Relaxed structures: NbWSe2Te2

In NbWSe2Te2, one Te atom in 8 (next to 3 Nb) was replaced by Sb or I. All runs used one cell of 24 atoms, in which the atoms and the lattice relaxed.

Sb substituting for Te (next to 3 Nb) in NbWSe2Te2 (P3m1), 1 in 8, relaxed in PBE+D3(BJ) (GPAW):
{"group": "P3m1", "cell": {"a": 6.817, "c": 13.297}, "sites": [["Nb", "1a", 0, 0, 0.7395], ["Nb", "3d", 0.5077, 0.0155, 0.7371], ["Sb", "1c", "2/3", "1/3", 0.9061], ["Se", "1a", 0, 0, 0.1235], ["Se", "1c", "2/3", "1/3", 0.6073], ["Se", "3d", 0.0001, 0.5001, 0.1244], ["Se", "3d", 0.1693, 0.3385, 0.6163], ["Te", "1a", 0, 0, 0.3874], ["Te", "3d", 0.0004, 0.5002, 0.3867], ["Te", "3d", 0.1656, 0.3311, 0.886], ["W", "1c", "2/3", "1/3", 0.2462], ["W", "3d", 0.1662, 0.3323, 0.2461]]}

I substituting for Te (next to 3 Nb) in NbWSe2Te2 (P3m1), 1 in 8, relaxed in PBE+D3(BJ) (GPAW):
{"group": "P3m1", "cell": {"a": 6.905, "c": 13.136}, "sites": [["I", "1c", "2/3", "1/3", 0.8827], ["Nb", "1a", 0, 0, 0.7411], ["Nb", "3d", 0.018, 0.509, 0.7398], ["Se", "1a", 0, 0, 0.1238], ["Se", "1c", "2/3", "1/3", 0.6218], ["Se", "3d", 0.0002, 0.5001, 0.1237], ["Se", "3d", 0.1653, 0.3307, 0.614], ["Te", "1a", 0, 0, 0.3867], ["Te", "3d", 0.1667, 0.3333, 0.8891], ["Te", "3d", 0.5002, 0.0004, 0.3871], ["W", "1c", "2/3", "1/3", 0.2457], ["W", "3d", 0.1668, 0.3336, 0.2458]]}
